Relaxed structures: Ba2MgAu4Ge3

In Ba2MgAu4Ge3, one Ge atom in 9 (5-fold site) was replaced by As or In. All runs used one cell of 30 atoms, in which the atoms and the lattice relaxed.

Ba2MgAu4Ge3 (C222), relaxed in r2SCAN:
{"group": "C222", "cell": {"a": 6.511, "b": 6.524, "c": 10.875}, "sites": [["Au", "2c", 0, 0.5, 0.5], ["Au", "2d", 0, 0, 0.5], ["Au", "4k", 0.25, 0.25, 0.8698], ["Ba", "4k", 0.25, 0.25, 0.2584], ["Ge", "2b", 0, 0.5, 0], ["Ge", "4k", 0.25, 0.25, 0.6257], ["Mg", "2a", 0, 0, 0]]}

Ba2MgAu4Ge3 (C222), relaxed in PBEsol:
{"group": "C222", "cell": {"a": 6.45, "b": 6.462, "c": 10.761}, "sites": [["Au", "2c", 0, 0.5, 0.5], ["Au", "2d", 0, 0, 0.5], ["Au", "4k", 0.25, 0.25, 0.8685], ["Ba", "4k", 0.25, 0.25, 0.2577], ["Ge", "2b", 0, 0.5, 0], ["Ge", "4k", 0.25, 0.25, 0.6259], ["Mg", "2a", 0, 0, 0]]}

As substituting for Ge (5-fold site) in Ba2MgAu4Ge3 (C222), 1 in 9, relaxed in r2SCAN:
30
Lattice="-4.5999 -4.6171 0 -4.6124 9.2468 0 0 0 -10.8716" pbc="T T T"
Mg -4.592 -4.567 -10.858
Ge -2.328 -2.31 -10.859
Ge -6.88 2.318 -10.859
Mg -4.616 4.575 -10.858
Au -6.9 -0.002 -9.455
Au -2.308 0.01 -9.455
Au -6.91 4.628 -9.439
Ba -4.603 -2.288 -8.062
Ba -4.605 2.297 -8.062
Ba -4.61 6.936 -8.075
Ge -6.908 0.013 -6.798
Ge -2.3 -0.005 -6.798
Ge -6.91 4.628 -6.813
Au -4.592 -4.512 -5.512
Au -2.354 -2.311 -5.493
Au -6.854 2.32 -5.493
Au -4.616 4.52 -5.512
Au -4.604 0.004 -5.406
Au -2.304 2.313 -5.396
Ge -4.626 -2.271 -4.051
Ge -4.582 2.279 -4.051
As -4.61 6.936 -3.97
Ba -6.91 4.628 -2.856
Ba -2.258 -0.04 -2.819
Ba -2.35 4.665 -2.819
Au -4.609 -2.297 -1.432
Au -4.599 2.305 -1.432
Au -4.61 6.936 -1.281
Mg -4.604 0.004 -0.021
Ge -2.304 2.313 -0.013

As substituting for Ge (5-fold site) in Ba2MgAu4Ge3 (C222), 1 in 9, relaxed in PBEsol:
30
Lattice="-4.5609 -4.5725 0 -4.5698 9.1538 0 0 0 -10.75" pbc="T T T"
Mg -4.562 -4.521 -10.739
Ge -2.307 -2.282 -10.739
Ge -6.821 2.288 -10.739
Mg -4.566 4.527 -10.739
Au -6.837 -0.007 -9.335
Au -2.29 0.013 -9.335
Au -6.849 4.58 -9.333
Ba -4.555 -2.277 -7.967
Ba -4.573 2.283 -7.967
Ba -4.568 6.866 -8.01
Ge -6.843 0.006 -6.727
Ge -2.285 0 -6.727
Ge -6.849 4.58 -6.737
Au -4.556 -4.53 -5.421
Au -2.293 -2.287 -5.408
Au -4.564 0.003 -5.36
Au -6.835 2.293 -5.408
Au -2.283 2.289 -5.358
Au -4.572 4.536 -5.421
Ge -4.568 -2.269 -4.027
Ge -4.559 2.275 -4.027
As -4.568 6.866 -3.932
Ba -2.25 -0.025 -2.777
Ba -6.849 4.58 -2.797
Ba -2.316 4.603 -2.777
Au -4.567 -2.273 -1.437
Au -4.561 2.279 -1.437
Au -4.568 6.866 -1.292
Mg -4.564 0.003 -0.015
Ge -2.283 2.289 -0.011

In substituting for Ge (5-fold site) in Ba2MgAu4Ge3 (C222), 1 in 9, relaxed in r2SCAN:
30
Lattice="-4.6542 -4.6499 0 -4.6318 9.2775 0 0 0 -10.8473" pbc="T T T"
Ge -6.983 2.338 -10.83
Ge -2.32 2.318 -10.838
Mg -9.241 4.594 -10.828
Mg -4.684 4.669 -10.828
Ge -6.943 6.925 -10.83
Au -2.306 -0.027 -9.471
Au -2.334 4.662 -9.471
Au -6.963 4.631 -9.377
Ba -4.691 -2.29 -8.115
Ba -4.602 2.275 -8.115
Ba -4.636 6.956 -7.979
Ge -2.317 0.006 -6.791
Ge -2.322 4.629 -6.791
Ge -6.963 4.631 -6.733
Au -4.682 -4.441 -5.5
Au -2.556 -2.284 -5.499
Au -6.737 2.269 -5.499
Au -4.612 4.426 -5.5
Au -4.647 -0.007 -5.395
Au -2.32 2.318 -5.401
In -4.636 6.956 -4.26
Ge -4.733 -2.284 -3.962
Ge -4.561 2.269 -3.962
Ba -6.966 -0.003 -2.761
Ba -2.328 -0.012 -2.761
Ba -6.963 4.631 -2.826
Au -4.636 6.956 -1.396
Au -4.641 -2.35 -1.339
Au -4.652 2.335 -1.339
Mg -4.647 -0.007 -0.006

In substituting for Ge (5-fold site) in Ba2MgAu4Ge3 (C222), 1 in 9, relaxed in PBEsol:
30
Lattice="-4.6147 -4.6104 0 -4.5911 9.1973 0 0 0 -10.7143" pbc="T T T"
Ge -6.925 2.318 -10.697
Ge -2.299 2.297 -10.704
Mg -9.164 4.545 -10.692
Mg -4.641 4.637 -10.692
Ge -6.879 6.864 -10.697
Au -2.288 -0.029 -9.34
Au -2.311 4.624 -9.34
Au -6.902 4.591 -9.249
Ba -4.65 -2.274 -8.029
Ba -4.564 2.258 -8.029
Ba -4.595 6.896 -7.878
Ge -2.304 0.009 -6.716
Ge -2.295 4.586 -6.716
Ge -6.902 4.591 -6.648
Au -4.648 -4.394 -5.434
Au -2.542 -2.264 -5.431
Au -6.671 2.248 -5.431
Au -4.566 4.378 -5.434
Au -4.607 -0.008 -5.335
Au -2.299 2.297 -5.342
In -4.595 6.896 -4.211
Ge -4.7 -2.254 -3.906
Ge -4.514 2.238 -3.906
Ba -6.902 4.591 -2.788
Ba -6.909 0.002 -2.72
Ba -2.304 -0.018 -2.72
Au -4.595 6.896 -1.403
Au -4.601 -2.333 -1.327
Au -4.613 2.317 -1.327
Mg -4.607 -0.008 -0.005
